Relaxed structures: Sn3SiGe4

In Sn3SiGe4, a fraction x of the Ge atoms was replaced by C. Every composition used one cell of 8 atoms with 4 of these sites, and the atoms and the lattice relaxed.

Sn3SiGeC3 (R3m), relaxed in PBE:
{"group": "R3m", "cell": {"a": 7.267, "c": 9.175}, "sites": [["C", "9b", 0.0303, 0.5152, 0.2449], ["Ge", "3a", 0, 0, 0.2736], ["Si", "3a", 0, 0, 0.5258], ["Sn", "9b", 0.0215, 0.5107, 0.4886]]}
